Relaxed structures: TiAsCl

Biaxial strain was applied to TiAsCl in the (0001) plane. Positive strain is tensile. The atoms and the rest of the lattice relaxed, so that the only stress is the imposed one.

TiAsCl (P3m1), relaxed in PBE+D3(BJ) (VASP):
{"group": "P3m1", "cell": {"a": 3.456, "c": 5.915}, "sites": [["As", "1c", "2/3", "1/3", 0.2546], ["Cl", "1a", 0, 0, 0.7384], ["Ti", "1b", "1/3", "2/3", 0.007]]}

TiAsCl (P3m1), -1% biaxial strain in the (0001) plane, relaxed in PBE+D3(BJ) (VASP):
{"group": "P3m1", "cell": {"a": 3.422, "c": 5.941}, "sites": [["As", "1c", "2/3", "1/3", 0.2562], ["Cl", "1a", 0, 0, 0.7376], ["Ti", "1b", "1/3", "2/3", 0.0062]]}

TiAsCl (P3m1), -0.5% biaxial strain in the (0001) plane, relaxed in PBE+D3(BJ) (VASP):
{"group": "P3m1", "cell": {"a": 3.439, "c": 5.928}, "sites": [["As", "1c", "2/3", "1/3", 0.2554], ["Cl", "1a", 0, 0, 0.738], ["Ti", "1b", "1/3", "2/3", 0.0066]]}

TiAsCl (P3m1), +0.5% biaxial strain in the (0001) plane, relaxed in PBE+D3(BJ) (VASP):
{"group": "P3m1", "cell": {"a": 3.474, "c": 5.902}, "sites": [["As", "1c", "2/3", "1/3", 0.2538], ["Cl", "1a", 0, 0, 0.7389], ["Ti", "1b", "1/3", "2/3", 0.0074]]}

TiAsCl (P3m1), +1% biaxial strain in the (0001) plane, relaxed in PBE+D3(BJ) (VASP):
{"group": "P3m1", "cell": {"a": 3.491, "c": 5.889}, "sites": [["As", "1c", "2/3", "1/3", 0.253], ["Cl", "1a", 0, 0, 0.7393], ["Ti", "1b", "1/3", "2/3", 0.0078]]}

TiAsCl (P3m1), +1% biaxial strain in the (0001) plane, other dimensions held, relaxed in PBE+D3(BJ) (VASP):
{"group": "P3m1", "cell": {"a": 3.491, "c": 5.915}, "sites": [["As", "1c", "2/3", "1/3", 0.2521], ["Cl", "1a", 0, 0, 0.7402], ["Ti", "1b", "1/3", "2/3", 0.0077]]}
